Relaxed structures from a DFT study of interstitial Pt in MgO (Fm-3m)

They can include metastable forms and reference structures, such as a clean host or a free molecule. Learned potentials proposed many of the starting structures, and made any amorphous part.

A periodic cell (Mg39O39Pt, charge +4), relaxed in r2SCAN:
79
Lattice="-6.306 4.204 6.306 -6.306 -6.306 4.204 6.306 4.204 6.306" pbc="T T T"
O -2.098 -2.127 2.082
Mg -1.96 -0.13 2.06
O 0.052 -0.006 2.061
Mg -4.201 -4.264 4.174
O -4.239 -2.296 4.186
Mg -2.047 -2.226 4.184
Mg -4.799 -0.565 4.177
O -1.762 -0.306 4.18
Mg 0.158 -0.033 4.181
Pt -3.152 1.05 4.174
O 0.231 2.135 4.171
Mg 2.186 2.096 4.167
Mg -1.507 2.664 4.175
O -2.235 1.982 5.847
O -4.077 0.135 5.852
Mg -6.149 -4.269 6.279
O -4.149 -4.244 6.271
Mg -4.138 -2.234 6.264
O -6.303 -2.098 6.275
O -2.098 -2.127 6.276
Mg -1.96 -0.114 6.288
O 0.047 0.043 6.294
Mg -6.458 0.071 6.276
O -6.359 2.113 6.289
Mg 0.156 2.09 6.3
Mg -4.346 2.234 6.292
O 2.143 2.173 6.34
O 0.011 4.168 6.255
O -8.532 -4.34 6.706
O -4.139 -2.001 8.314
Mg -6.11 -1.907 8.341
O -6.213 0.052 8.324
O -2.117 0.055 8.322
O -4.166 2.085 8.329
O -2.142 4.136 8.318
Mg -2.094 -2.095 8.357
O -8.369 -1.906 8.369
Mg -0.003 -0.001 8.375
Mg -8.408 0.062 8.382
Mg -4.161 0.066 8.449
Mg 2.144 1.989 8.396
Mg -6.279 2.102 8.4
O -0.008 2.139 8.401
Mg -4.188 4.189 8.369
Mg -0.154 4.217 8.357
Mg -2.129 2.101 8.469
O 2.233 4.323 8.81
Mg -4.175 -2.098 10.39
Mg -2.143 -0.063 10.409
O -10.51 -2.075 10.473
O -2.138 -2.082 10.532
Mg -0.025 -2.098 10.461
Mg -8.446 -1.987 10.467
O -4.186 -0.052 10.539
O -8.377 -0.007 10.474
Mg -6.3 0.002 10.485
O -0.091 -0.049 10.537
Mg -0.193 1.909 10.518
O -6.229 2.045 10.484
O -2.163 2.004 10.546
Mg -4.208 2.098 10.503
O -4.163 4.189 10.483
Mg -2.183 4.214 10.491
O -0.228 4.174 10.484
O -2.139 6.325 10.481
Mg -0.155 6.341 10.477
O 1.764 6.612 10.478
Mg -8.405 -0.009 12.571
O -6.347 -0.042 12.568
Mg -4.339 0.115 12.573
Mg -6.304 2.102 12.583
O -4.205 2.13 12.585
Mg -2.164 2.237 12.598
Mg -4.202 4.216 12.598
O -2.151 4.247 12.591
Mg -2.118 6.323 12.595
O -6.377 2.161 14.682
Mg -4.255 2.226 14.677
O -4.232 4.212 14.694

A periodic cell (Mg39O39Pt, charge +4, atomic moments summing to 1.8 μB), relaxed in r2SCAN:
79
Lattice="-6.306 4.204 6.306 -6.306 -6.306 4.204 6.306 4.204 6.306" pbc="T T T"
Mg -2.01 -0.125 1.999
O -2.093 -2.121 2.076
O 0.022 -0.007 2.079
Mg -4.773 -0.548 4.045
Mg -4.209 -4.258 4.178
O -4.228 -2.287 4.181
Mg -2.061 -2.231 4.179
O -1.799 -0.281 4.181
Mg 0.153 -0.03 4.19
Pt -3.146 1.052 4.177
O 0.212 2.124 4.176
Mg 2.177 2.108 4.178
Mg -1.531 2.648 4.307
O -4.052 0.16 5.829
O -2.083 2.119 6.151
Mg -6.186 -4.256 6.3
O -4.169 -4.232 6.276
Mg -4.154 -2.206 6.253
O -6.305 -2.101 6.277
O -2.102 -2.097 6.263
Mg -1.964 -0.067 6.349
O 0.043 0.025 6.289
Mg -6.424 0.053 6.255
O -6.325 2.111 6.271
Mg 0.124 2.095 6.328
O 2.135 2.139 6.31
Mg -4.293 2.23 6.352
O -8.557 -4.361 6.724
O -4.142 -2.008 8.32
Mg -6.116 -1.919 8.34
O -2.118 0.038 8.346
O -6.217 0.053 8.317
O -2.131 4.17 8.348
Mg -0.12 4.214 8.329
Mg -2.1 -2.093 8.366
O -8.381 -1.917 8.374
Mg 0.004 -0.002 8.387
Mg -8.4 0.055 8.377
Mg 2.131 2.003 8.36
Mg -6.284 2.101 8.402
O -4.178 2.091 8.355
Mg -2.115 2.111 8.401
O -0.009 2.117 8.416
Mg -4.186 4.205 8.387
Mg -4.166 0.054 8.464
O 2.086 4.191 8.507
O -6.294 -2.115 10.444
Mg -2.137 -0.052 10.395
O -10.516 -2.082 10.479
Mg -4.189 -2.108 10.46
O -2.126 -2.089 10.506
Mg -0.02 -2.099 10.459
Mg -8.434 -2.001 10.501
O -0.086 -0.051 10.543
O -8.384 -0.009 10.479
Mg -6.306 0.004 10.474
O -4.186 -0.036 10.513
Mg -0.187 1.921 10.52
O -2.161 2.01 10.54
O -6.246 2.055 10.486
Mg -4.204 2.095 10.495
O -4.169 4.183 10.486
Mg -2.175 4.2 10.479
O -0.209 4.184 10.481
O -2.134 6.329 10.477
Mg -0.151 6.338 10.467
O 1.802 6.588 10.476
Mg -4.339 0.07 12.51
Mg -8.416 -0.007 12.579
O -6.346 -0.023 12.572
Mg -6.305 2.103 12.583
O -4.202 2.1 12.598
Mg -2.149 2.208 12.607
Mg -4.194 4.214 12.588
O -2.135 4.234 12.586
Mg -2.117 6.307 12.576
O -6.362 2.151 14.681
Mg -4.241 2.233 14.682
O -4.225 4.215 14.688

A periodic cell (Mg39O39Pt, charge +2), relaxed in r2SCAN:
79
Lattice="-6.306 4.204 6.306 -6.306 -6.306 4.204 6.306 4.204 6.306" pbc="T T T"
O -2.103 -2.145 2.09
Mg -2.047 -0.124 2.085
O 0.032 -0.016 2.087
Mg -4.219 -4.251 4.205
O -4.239 -2.27 4.2
Mg -2.062 -2.218 4.209
O -1.77 -0.317 4.197
Mg 0.133 -0.041 4.203
Pt -3.146 1.049 4.19
O 0.182 2.127 4.206
Mg 2.16 2.106 4.202
Mg -1.582 2.599 4.464
O -4.078 0.135 5.897
Mg -6.235 -4.263 6.343
O -4.186 -4.222 6.304
Mg -4.162 -2.172 6.266
O -6.308 -2.108 6.302
O -2.109 -2.119 6.306
Mg -6.391 0.042 6.267
Mg -1.984 -0.04 6.313
O 0.044 0.017 6.322
O -6.348 2.102 6.31
O 2.12 2.094 6.298
Mg -4.266 2.214 6.318
Mg 2.099 4.185 6.308
O 4.177 4.21 6.336
Mg 6.282 4.196 6.295
Mg 0.098 2.09 6.388
O -1.992 2.205 6.365
O -8.536 -4.338 6.685
O -4.159 -2.019 8.35
O -6.223 0.038 8.342
O 1.98 4.096 8.343
Mg -0.107 4.207 8.329
Mg -2.112 -2.085 8.39
O -8.38 -1.947 8.408
Mg -6.145 -1.948 8.364
Mg -8.402 0.033 8.4
O -2.126 0.023 8.37
Mg -0.017 -0.007 8.414
Mg 2.119 2.007 8.353
Mg -6.285 2.097 8.409
O -4.185 2.087 8.375
Mg -2.109 2.112 8.398
Mg -4.197 4.199 8.405
O -2.133 4.205 8.412
Mg -4.165 0.049 8.478
O -0.007 2.087 8.466
Mg 1.584 3.701 10.259
O -6.31 -2.1 10.445
Mg -2.145 -0.057 10.442
O -10.513 -2.072 10.512
O -8.391 -0.005 10.509
Mg -6.298 -0.004 10.5
O -4.187 -0.03 10.543
Mg -0.165 1.941 10.545
O -6.235 2.031 10.501
Mg -4.2 2.081 10.523
O -4.176 4.178 10.497
Mg -2.163 4.194 10.506
O -0.183 4.167 10.504
O -2.135 6.327 10.517
Mg -0.139 6.338 10.503
O 1.764 6.617 10.504
Mg -8.433 -2.007 10.568
O -0.087 -0.048 10.572
O -2.152 2.013 10.558
Mg -8.42 0 12.622
O -6.359 -0.021 12.59
Mg -4.334 0.038 12.595
Mg -6.313 2.101 12.607
O -4.211 2.114 12.604
Mg -2.154 2.16 12.647
Mg -4.199 4.196 12.598
O -2.129 4.216 12.608
Mg -2.122 6.303 12.608
O -6.382 2.162 14.714
Mg -4.249 2.215 14.7
O -4.229 4.206 14.71

A periodic cell (Mg39O39Pt), relaxed in r2SCAN:
79
Lattice="-6.306 4.204 6.306 -6.306 -6.306 4.204 6.306 4.204 6.306" pbc="T T T"
Mg -2.052 -0.04 2.022
O -2.105 -2.13 2.069
O 0.042 -0.005 2.051
Pt -3.146 1.062 3.998
O -1.763 -0.322 4.149
Mg -4.226 -4.241 4.19
O -4.236 -2.248 4.214
Mg -2.074 -2.2 4.19
Mg 0.114 -0.023 4.181
O 0.154 2.134 4.19
Mg 2.145 2.091 4.2
Mg -4.671 -0.459 4.476
Mg -1.627 2.564 4.495
Mg -2.094 0.002 6.242
Mg -4.216 2.107 6.238
Mg -6.303 -4.228 6.272
O -4.198 -4.227 6.298
O -6.3 -2.098 6.283
O -2.116 -2.123 6.298
O 0.028 0.02 6.296
O -6.338 2.094 6.296
O 2.124 2.074 6.286
Mg -4.183 -2.192 6.367
O -4.32 -0.107 6.402
Mg -6.402 0.026 6.366
Mg 0.098 2.095 6.391
O -1.981 2.214 6.406
O 2.007 4.114 8.262
O -4.17 -2.104 8.415
Mg -2.104 -2.074 8.385
O -8.374 -1.96 8.391
Mg -6.179 -1.974 8.371
Mg -8.419 0.036 8.397
O -6.311 0.032 8.412
Mg -4.189 0.03 8.398
O -2.117 0.02 8.368
Mg -0.022 -0.002 8.377
Mg -6.293 2.113 8.4
O -4.197 2.109 8.362
Mg -2.109 2.117 8.395
O 0.002 2.087 8.438
Mg 2.112 2.093 8.399
Mg -4.2 4.195 8.374
O -2.11 4.229 8.41
Mg -0.013 4.203 8.385
O -6.317 -2.102 10.446
O -10.492 -2.086 10.49
Mg -4.198 -2.119 10.481
O -2.101 -2.12 10.476
O -8.412 -0.001 10.504
Mg -6.296 -0.004 10.492
O -4.203 -0.015 10.47
Mg -2.118 -0.029 10.461
O -0.003 -0.039 10.466
O -6.235 2.04 10.493
Mg -0.134 1.964 10.488
Mg -4.197 2.086 10.48
O -2.139 2.093 10.462
O -4.184 4.193 10.482
Mg -2.148 4.189 10.491
O -0.155 4.169 10.513
O -2.126 6.311 10.495
Mg -0.117 6.329 10.48
O 1.761 6.635 10.45
Mg -8.414 -2.017 10.579
O -2.018 0.074 12.445
Mg -4.253 0.037 12.53
Mg -8.414 0 12.606
O -6.348 -0.012 12.566
Mg -6.311 2.109 12.589
O -4.201 2.133 12.566
Mg -2.119 2.095 12.578
Mg -4.195 4.201 12.594
O -2.126 4.202 12.597
Mg -2.116 6.303 12.598
O -6.376 2.166 14.682
Mg -4.228 2.206 14.676
O -4.211 4.22 14.694
Mg -6.301 2.089 16.77

A periodic cell (Mg39O39Pt, charge +1, atomic moments summing to 0.9 μB), relaxed in r2SCAN:
79
Lattice="-6.306 4.204 6.306 -6.306 -6.306 4.204 6.306 4.204 6.306" pbc="T T T"
Mg -2.026 -0.114 2.022
O -2.1 -2.144 2.075
O 0.037 -0.013 2.063
Pt -3.053 1.155 3.969
Mg -4.227 -4.233 4.197
O -4.233 -2.238 4.198
Mg -2.061 -2.211 4.195
Mg -4.639 -0.419 4.193
O -1.759 -0.318 4.163
Mg 0.131 -0.032 4.189
O 0.171 2.124 4.195
Mg 2.151 2.102 4.193
Mg -1.556 2.633 4.574
O -4.235 -0.017 6.216
Mg -6.277 -4.241 6.301
O -4.192 -4.216 6.293
Mg -4.177 -2.155 6.301
O -6.309 -2.107 6.291
O -2.11 -2.117 6.296
Mg -6.372 0.029 6.299
Mg -2.058 -0.023 6.273
O 0.03 0.013 6.305
O -6.34 2.103 6.294
O 2.125 2.085 6.299
Mg -4.242 2.15 6.269
Mg 2.1 4.183 6.289
O 4.185 4.187 6.297
Mg 0.109 2.07 6.408
O -2.019 2.179 6.399
O 1.986 4.102 8.348
O -4.167 -2.069 8.379
Mg -2.114 -2.078 8.39
Mg -6.149 -1.951 8.351
O -8.385 -1.947 8.395
Mg -8.409 0.034 8.387
O -6.274 0.033 8.371
Mg -4.175 0.036 8.372
O -2.121 0.015 8.375
Mg -0.029 -0.005 8.397
Mg 2.112 2.047 8.385
Mg -6.282 2.1 8.399
O -4.193 2.102 8.365
Mg -2.114 2.105 8.408
O -0.007 2.083 8.446
Mg -4.202 4.2 8.387
O -2.123 4.217 8.412
Mg -0.067 4.194 8.364
O -6.332 -2.124 10.437
O -10.508 -2.076 10.496
O -8.404 -0.005 10.501
Mg -6.302 -0.007 10.477
O -4.208 -0.033 10.487
Mg -2.136 -0.046 10.479
O -0.038 -0.036 10.509
O -6.236 2.034 10.494
Mg -0.133 1.969 10.511
Mg -4.198 2.08 10.485
O -2.14 2.056 10.502
O -4.175 4.186 10.488
Mg -2.149 4.186 10.498
O -0.153 4.173 10.498
O -2.135 6.315 10.499
Mg -0.134 6.34 10.485
O 1.759 6.631 10.466
Mg -8.445 -2.004 10.591
Mg -4.324 0.053 12.526
Mg -8.42 0.008 12.61
O -6.358 -0.022 12.568
O -2.091 -0.007 12.582
Mg -6.318 2.109 12.593
O -4.209 2.119 12.577
Mg -2.133 2.111 12.605
Mg -4.194 4.192 12.593
O -2.121 4.203 12.596
Mg -2.115 6.293 12.593
O -6.382 2.163 14.694
Mg -4.24 2.213 14.683
O -4.222 4.215 14.699
Mg -6.314 2.094 16.78

A periodic cell (Mg39O39Pt, charge +3, atomic moments summing to 0.9 μB), relaxed in r2SCAN:
79
Lattice="-6.306 4.204 6.306 -6.306 -6.306 4.204 6.306 4.204 6.306" pbc="T T T"
Mg -2.062 -0.126 2.016
O -2.101 -2.13 2.095
O 0.007 -0.013 2.102
Mg -4.218 -4.253 4.206
O -4.229 -2.272 4.2
Mg -2.071 -2.228 4.208
O -1.808 -0.281 4.204
Mg 0.14 -0.033 4.21
Pt -3.147 1.056 4.203
O 0.181 2.119 4.204
Mg 2.16 2.105 4.203
Mg -1.567 2.619 4.473
O -4.049 0.162 5.865
Mg -6.222 -4.258 6.343
O -4.185 -4.225 6.303
Mg -4.163 -2.181 6.264
O -6.309 -2.106 6.302
O -2.106 -2.094 6.294
Mg -6.398 0.045 6.263
O 0.036 0.013 6.315
O -6.319 2.105 6.299
O 2.125 2.095 6.298
Mg 2.094 4.178 6.294
O 4.178 4.208 6.315
Mg -1.977 -0.028 6.382
Mg 0.104 2.09 6.39
Mg -4.249 2.218 6.384
O -2.006 2.187 6.359
O -8.566 -4.372 6.731
O -4.158 -2.016 8.342
O -6.226 0.045 8.337
Mg 2.12 2.001 8.345
Mg -0.111 4.207 8.32
Mg -2.109 -2.094 8.391
O -8.39 -1.941 8.405
Mg -6.142 -1.94 8.358
Mg -8.402 0.04 8.399
O -2.123 0.022 8.385
Mg -0.004 -0.009 8.42
Mg -6.29 2.1 8.418
O -4.186 2.09 8.392
Mg -2.102 2.119 8.414
O 1.998 4.112 8.351
Mg -4.195 4.206 8.418
O -2.133 4.203 8.41
Mg -4.171 0.047 8.489
O -0.001 2.094 8.471
Mg 1.559 3.679 10.24
O -6.314 -2.103 10.44
Mg -2.142 -0.055 10.424
O -10.518 -2.083 10.51
Mg -0.022 -2.109 10.493
O -8.394 -0.009 10.508
Mg -6.311 0.001 10.491
O -4.191 -0.031 10.527
O -6.255 2.049 10.507
Mg -4.204 2.086 10.521
O -4.177 4.175 10.507
Mg -2.167 4.193 10.504
O -0.189 4.179 10.504
O -2.137 6.327 10.507
Mg -0.146 6.331 10.498
O 1.803 6.579 10.501
Mg -8.434 -2.009 10.568
O -0.087 -0.053 10.574
Mg -0.171 1.932 10.553
O -2.156 2.009 10.569
Mg -4.337 0.022 12.528
Mg -8.422 -0.001 12.617
O -6.35 -0.021 12.596
Mg -6.31 2.098 12.609
O -4.208 2.087 12.618
Mg -2.151 2.171 12.648
Mg -4.198 4.197 12.601
O -2.129 4.217 12.609
Mg -2.119 6.296 12.595
O -6.364 2.146 14.71
Mg -4.242 2.22 14.704
O -4.227 4.205 14.71

A periodic cell (Mg39O39Pt, charge +5, atomic moments summing to 0.9 μB), relaxed in r2SCAN:
79
Lattice="-6.306 4.204 6.306 -6.306 -6.306 4.204 6.306 4.204 6.306" pbc="T T T"
Mg -1.972 -0.121 2.014
O -2.096 -2.113 2.085
O 0.039 -0.011 2.074
Mg -4.204 -4.268 4.174
O -4.231 -2.304 4.189
Mg -2.058 -2.232 4.184
Mg -4.813 -0.581 4.174
O -1.788 -0.287 4.183
Mg 0.159 -0.027 4.19
Pt -3.144 1.055 4.176
O 0.237 2.124 4.174
Mg 2.189 2.096 4.168
Mg -1.493 2.68 4.178
O -4.066 0.146 5.832
O -2.241 1.976 5.838
Mg -6.152 -4.268 6.282
O -4.154 -4.251 6.271
Mg -4.144 -2.239 6.265
O -6.305 -2.101 6.277
O -2.097 -2.112 6.267
Mg -1.966 -0.101 6.335
O 0.037 0.043 6.291
Mg -6.457 0.066 6.273
O -6.342 2.115 6.276
Mg 0.159 2.097 6.303
Mg -4.331 2.226 6.337
O 2.144 2.173 6.342
O -8.543 -4.348 6.72
O -4.137 -2.002 8.31
Mg -6.108 -1.9 8.336
O -6.215 0.059 8.321
O -2.116 0.057 8.334
O -4.167 2.086 8.343
O -2.141 4.136 8.316
Mg -2.091 -2.095 8.361
O -8.378 -1.899 8.366
Mg 0.001 0 8.383
Mg -8.405 0.065 8.381
Mg 2.137 1.988 8.398
Mg -6.281 2.101 8.409
O -0.007 2.138 8.406
Mg -4.183 4.191 8.378
Mg -0.156 4.211 8.354
Mg -4.164 0.064 8.457
Mg -2.125 2.105 8.486
O 2.244 4.332 8.823
Mg -4.179 -2.102 10.375
Mg -2.14 -0.061 10.402
O -10.514 -2.089 10.47
O -6.296 -2.136 10.455
O -2.137 -2.084 10.518
Mg -0.023 -2.099 10.452
Mg -8.44 -1.986 10.464
O -4.188 -0.054 10.526
O -0.088 -0.056 10.54
O -8.378 -0.008 10.476
Mg -6.304 0.003 10.478
Mg -0.196 1.903 10.525
O -6.242 2.054 10.49
Mg -4.212 2.098 10.5
O -4.167 4.184 10.49
Mg -2.186 4.213 10.489
O -0.234 4.185 10.483
O -2.137 6.329 10.473
Mg -0.156 6.336 10.467
O 1.792 6.592 10.475
O -2.167 2.005 10.551
Mg -4.336 0.104 12.525
Mg -8.411 -0.016 12.569
O -6.339 -0.041 12.57
Mg -6.304 2.103 12.583
O -4.206 2.114 12.594
Mg -2.16 2.241 12.596
Mg -4.198 4.222 12.598
O -2.15 4.254 12.59
Mg -2.12 6.321 12.584
O -6.367 2.152 14.677
Mg -4.244 2.233 14.677
O -4.231 4.214 14.691

A periodic cell (Mg39O39Pt, charge +4), relaxed in r2SCAN:
79
Lattice="-6.306 4.204 6.306 -6.306 -6.306 4.204 6.306 4.204 6.306" pbc="T T T"
O -2.041 -2.11 2.107
Mg -2.031 0.035 2.08
O 0.016 0.042 2.098
Mg -2.069 2.095 4.134
Mg -4.282 -4.173 4.185
O -4.184 -2.064 4.177
Mg -2.114 -1.994 4.179
O -2.046 0.038 4.191
Mg -4.093 0.066 4.25
Mg 0.025 0.105 4.188
O -4.186 2.145 4.186
O 0.002 2.171 4.225
Mg 2.052 2.133 4.261
Mg -2.355 3.993 6.016
Mg -6.308 0.051 6.22
Mg -6.31 -4.166 6.292
O -4.267 -4.129 6.285
O -6.308 -2.032 6.289
Mg -4.283 -1.973 6.277
O -2.093 -1.973 6.282
O 0.027 0.023 6.283
O -4.207 0.052 6.287
Mg -2.068 0.057 6.296
Mg 0.021 2.047 6.307
O -6.303 2.131 6.289
Mg -4.243 2.1 6.306
O -2.081 2.111 6.279
O 2.115 2.147 6.317
O -8.383 -2.063 8.346
Mg -6.283 -2.102 8.33
Mg -8.409 0.018 8.318
Mg -4.12 0.044 8.331
Mg -6.286 2.197 8.331
O -4.192 -2.056 8.405
O -6.271 0.033 8.401
O -2.076 0.047 8.406
Mg 0.027 0.022 8.395
Mg 2.229 2.03 8.386
O -4.224 2.108 8.397
Mg -2.103 2.096 8.41
O 0.047 2.072 8.387
Mg -4.25 4.231 8.407
O 2.254 4.242 8.394
Mg -2.067 -1.986 8.463
O -2.25 4.11 8.469
Mg 0.444 3.888 8.652
Pt -6.18 0.137 10.402
O -10.543 -2.066 10.476
Mg -4.096 -2.108 10.495
O -2.07 -2.055 10.502
Mg 0.007 -2.058 10.488
Mg -2.014 0.046 10.502
O 0.013 0.031 10.493
O -4.177 0.054 10.468
O -6.266 2.139 10.468
O -2.073 2.125 10.501
Mg -0.005 2.079 10.541
Mg -4.115 2.215 10.482
Mg -2.107 4.234 10.51
O -4.213 4.264 10.511
O 0.035 4.262 10.475
O -2.086 6.366 10.499
O -6.269 -1.98 10.561
O -8.295 0.019 10.556
Mg 0.024 6.363 10.554
Mg -7.44 -1.144 11.812
O -6.222 0.091 12.511
O -2.07 0.044 12.58
Mg -4.096 0.058 12.635
O -4.196 2.132 12.566
Mg -2.088 2.146 12.576
Mg -6.277 2.212 12.625
Mg -4.182 4.232 12.589
O -2.075 4.25 12.582
Mg -2.074 6.341 12.595
Mg -8.748 0.415 12.86
Mg -4.245 2.139 14.633
O -6.304 2.127 14.676
O -4.155 4.206 14.717

A periodic cell (Mg39O39Pt, charge +3, atomic moments summing to 0.9 μB), relaxed in r2SCAN:
79
Lattice="-6.306 4.204 6.306 -6.306 -6.306 4.204 6.306 4.204 6.306" pbc="T T T"
Mg -2.203 0.028 2.039
O -2.106 -2.071 2.119
O -0.013 -0.003 2.212
Mg -4.232 -4.244 4.112
Mg -0.541 -0.514 4.069
Mg -2.269 -2.26 4.22
O -4.245 -2.178 4.243
Mg -4.261 0.009 4.188
O -2.295 -0.014 4.191
Pt 1.061 1.062 4.191
O -4.228 2.135 4.195
Mg -2.239 2.156 4.189
O -0.326 2.429 4.189
Mg 2.667 2.647 4.313
O 0.141 0.15 5.877
O 2.138 2.135 6.169
Mg -6.428 -4.102 6.278
O -6.291 -2.066 6.293
O -2.089 -2.091 6.292
Mg -4.243 -1.985 6.315
Mg -6.288 0.02 6.294
O -4.229 0.044 6.295
Mg -2.208 0.067 6.275
Mg -4.208 2.124 6.297
O -2.136 2.122 6.304
O -6.267 2.152 6.322
Mg -0.098 2.243 6.309
O -4.316 -4.325 6.708
O -2.003 0.058 8.338
O -8.471 -2.023 8.396
Mg -6.343 -1.963 8.386
O -4.159 -1.911 8.391
Mg -1.906 -1.913 8.362
Mg -8.405 0.018 8.394
O -6.32 0.027 8.398
Mg -4.188 0.063 8.392
Mg -6.27 2.025 8.377
O -4.192 2.084 8.397
Mg -2.068 2.112 8.408
O 0.037 2.097 8.351
Mg 2.095 2.118 8.393
Mg -4.08 4.091 8.376
O -2.043 4.208 8.384
Mg 0.029 4.21 8.391
O 2.088 4.186 8.363
Mg 0.052 0.065 8.472
Mg -12.583 -2.087 10.501
O -10.526 -2.071 10.54
Mg -8.422 -2.088 10.484
O -6.3 -2.054 10.495
O -2.08 -2.099 10.462
Mg -4.223 -1.994 10.515
Mg -6.298 -0.033 10.498
O -4.167 0.003 10.491
Mg -2.082 0.017 10.498
O 0.032 -0.018 10.546
O -6.326 1.941 10.501
Mg -4.14 1.992 10.507
O -2.013 2.055 10.495
Mg 0.018 2.106 10.511
O -3.851 3.906 10.498
Mg -1.939 4.181 10.5
O 0.049 4.201 10.493
Mg 0.082 6.327 10.497
O -1.886 6.352 10.496
O -8.483 -0.031 10.553
Mg -8.277 -0.044 12.617
O -6.257 -0.014 12.594
Mg -4.198 0.013 12.597
O -2.139 -0.01 12.586
Mg -6.238 2.017 12.576
O -4.189 2.096 12.6
Mg -2.087 2.117 12.598
Mg -4.057 4.131 12.614
O -2.041 4.245 12.613
Mg -1.977 6.31 12.646
Mg -4.199 2.129 14.687
O -6.241 2.205 14.65
O -4.213 4.253 14.651

A periodic cell (Mg39O39Pt, charge +3, atomic moments summing to 1 μB), relaxed in r2SCAN:
79
Lattice="-6.306 4.204 6.306 -6.306 -6.306 4.204 6.306 4.204 6.306" pbc="T T T"
O 0.09 -0.032 2.018
O -2.061 -2.1 2.095
Mg -2.152 -0.017 2.058
Mg 1.002 1.101 3.218
Mg -4.193 -4.212 4.073
O -4.188 2.079 4.127
Mg -2.149 -2.183 4.161
O -4.203 -2.131 4.166
Mg -4.201 -0.01 4.153
O -2.116 -0.027 4.163
Mg -2.124 2.103 4.151
O -0.058 2.155 4.208
Mg -0.247 -0.313 4.493
Mg 2.425 2.327 4.493
Mg -6.56 -3.946 5.951
O -4.175 -4.295 6.211
O -6.287 -2.076 6.232
Mg -4.187 -2.057 6.239
Mg -4.195 2.052 6.169
O -2.099 -2.124 6.256
Mg -6.285 0 6.256
O -4.197 -0.008 6.265
Mg -2.152 0.006 6.32
O -0.024 -0.018 6.343
O -6.262 2.1 6.289
O -2.115 2.106 6.269
Mg -0.001 2.111 6.297
O 2.134 2.131 6.352
Pt -4.041 4.037 8.186
O -8.385 -2.105 8.318
Mg -6.295 -2.086 8.355
O -4.168 -2.111 8.351
Mg -2.025 -2.066 8.351
Mg -4.207 -0.063 8.364
Mg -8.392 -0.016 8.364
O -6.284 -0.015 8.362
O -2.112 -0.016 8.366
Mg 0.017 -0.009 8.358
Mg -6.308 2.031 8.377
O -4.157 2.034 8.363
Mg -2.023 2.029 8.363
O 0.019 2.106 8.36
Mg 2.121 2.099 8.38
O -2.036 4.16 8.358
Mg 0.068 4.198 8.354
O 2.115 4.197 8.377
O -10.511 -2.103 10.255
Mg -8.35 -2.117 10.368
Mg -2.159 -0.014 10.404
O -0.006 -0.002 10.392
Mg 0.021 2.165 10.4
O -6.284 -2.11 10.462
Mg -4.201 -2.06 10.531
O -2.084 -2.116 10.469
O -8.411 -0.043 10.472
Mg -6.295 -0.033 10.466
O -4.202 -0.006 10.455
O -6.295 2.033 10.482
Mg -4.189 2.068 10.516
O -2.103 2.114 10.46
Mg -2.059 4.201 10.522
O 0.009 4.204 10.451
O -2.025 6.298 10.469
Mg 0.038 6.277 10.47
O -4.243 4.258 10.641
O -2.125 -0.014 12.533
Mg -8.34 0.006 12.556
O -6.295 -0.035 12.567
Mg -4.202 -0.014 12.567
Mg -6.288 2.013 12.638
O -4.206 2.099 12.559
Mg -2.14 2.162 12.564
O -2.083 4.223 12.584
Mg -4.195 4.219 12.653
Mg -2.01 6.297 12.658
Mg -4.184 2.084 14.585
O -6.288 2.08 14.66
O -4.187 4.206 14.662
Mg -6.307 2.08 16.695

A periodic cell (Mg39O39Pt, charge +1, atomic moments summing to 0.9 μB), relaxed in r2SCAN:
79
Lattice="-6.306 4.204 6.306 -6.306 -6.306 4.204 6.306 4.204 6.306" pbc="T T T"
O -2.109 -2.139 2.091
Mg -2.045 -0.085 2.087
O 0.037 -0.014 2.085
Mg -4.703 -0.484 4.054
Mg -4.224 -4.245 4.206
O -4.234 -2.261 4.203
Mg -2.062 -2.224 4.209
O -1.756 -0.333 4.201
Mg 0.134 -0.039 4.206
Pt -3.148 1.054 4.181
O 0.172 2.126 4.204
Mg 2.151 2.108 4.202
Mg -1.601 2.584 4.382
O -4.23 -0.014 6.223
Mg -6.262 -4.244 6.305
O -4.193 -4.214 6.304
O -6.309 -2.107 6.302
Mg -4.179 -2.143 6.303
O -2.108 -2.127 6.311
Mg -6.36 0.03 6.302
Mg -2.026 -0.043 6.314
O 0.039 0.012 6.321
O -6.351 2.107 6.314
O 2.118 2.089 6.302
Mg -4.266 2.173 6.307
Mg 2.105 4.19 6.306
O 4.186 4.194 6.328
Mg 0.082 2.088 6.373
O -1.999 2.196 6.357
Mg -0.086 4.207 8.341
O -4.167 -2.061 8.392
Mg -2.118 -2.08 8.405
O -8.385 -1.95 8.405
Mg -6.154 -1.953 8.38
Mg -8.397 0.033 8.4
O -6.264 0.033 8.384
Mg -4.171 0.038 8.396
O -2.116 0.02 8.39
Mg -0.023 -0.004 8.41
Mg 2.112 2.026 8.362
Mg -6.294 2.098 8.416
O -4.193 2.104 8.378
Mg -2.113 2.107 8.403
O 1.989 4.101 8.357
Mg -4.196 4.203 8.401
O -2.125 4.21 8.409
O -0.008 2.093 8.453
O -10.509 -2.075 10.513
O -6.307 -2.103 10.457
Mg -0.017 -2.107 10.494
O -8.402 -0.015 10.509
Mg -6.293 -0.005 10.5
O -4.199 -0.028 10.519
Mg -2.142 -0.046 10.513
O -0.049 -0.041 10.527
Mg -0.156 1.947 10.528
O -6.23 2.033 10.507
Mg -4.195 2.074 10.506
O -2.145 2.053 10.519
O -4.174 4.185 10.501
Mg -2.157 4.19 10.506
O -0.176 4.172 10.505
O -2.139 6.317 10.512
Mg -0.141 6.337 10.501
O 1.749 6.632 10.502
Mg -8.427 -2.03 10.558
Mg -8.424 0 12.614
O -6.353 -0.02 12.589
Mg -4.293 0.038 12.59
Mg -6.311 2.099 12.609
O -4.206 2.119 12.6
Mg -2.134 2.132 12.611
Mg -4.195 4.196 12.604
O -2.12 4.206 12.608
Mg -2.118 6.298 12.611
O -2.085 0.003 12.681
O -6.389 2.163 14.71
Mg -4.251 2.217 14.703
O -4.218 4.212 14.709
